Crystal record: YSc3Ga2N6 (Pmm2)

This crystal was derived from YSc3In2N6 (Pmm2; itself made from ScN by substitution) by replacing In by Ga.

PBE: plane-wave DFT (VASP), gave the structure
PET-MAD-S 1.6+D3(BJ): machine-learned potential, relaxed for itself
LDA: plane-wave DFT (GPAW), at the PBE geometry

Computing times, on virtual CPUs of a shared server
Method | k-points | One run
PBE (VASP) | 7×5×3 | not given
LDA (GPAW) | 7×5×3 | 8.1 min on 2 CPUs
PET-MAD-S 1.6+D3(BJ) | n/a | 2.8 s on 1 CPU
One run is the wall time to compute the 12-atom cell from scratch, at fixed geometry with those k-points, plus any analysis of its bands, orbitals and charges, which differs between methods.

Property | Method and value
Band gap (eV) | PBE gives 0.88, LDA gives 0.77
Formation energy (eV/atom) | PBE gives −1.151, PET-MAD-S 1.6+D3(BJ) gives −1.502
Volume per atom (Å³) | PBE gives 11.61, PET-MAD-S 1.6+D3(BJ) gives 11.23
Harmonic-mean electron mass (m_e) | PBE gives 0.378
Harmonic-mean hole mass (m_e) | PBE gives 0.45

In PBE the gap is direct; the valence edge is mainly N p; the conduction edge is mainly Sc d and Y d.

At 0 K, PET-MAD-S 1.6+D3(BJ) finds it unstable, with imaginary vibration at the zone centre (down to 106i cm⁻¹).

The crystal is orthorhombic, Pmm2 (No. 25), with a = 3.186 Å, b = 4.618 Å, c = 9.471 Å. Its sites are N 1b (0, 1/2, 0.017), 1c (1/2, 0, 0.170), 1b (0, 1/2, 0.329), 1c (1/2, 0, 0.504), 1b (0, 1/2, 0.654), 1c (1/2, 0, 0.834); Sc 1a (0, 0, 0.008), 1a (0, 0, 0.332), 1d (1/2, 1/2, 0.493); Y 1d (1/2, 1/2, 0.830); Ga 1d (1/2, 1/2, 0.168), 1a (0, 0, 0.660). Y has 6 N at 2.31 to 2.38 Å; Sc has 6 N at 2.20 to 2.31 Å; Ga has 6 N at 2.14 to 2.31 Å.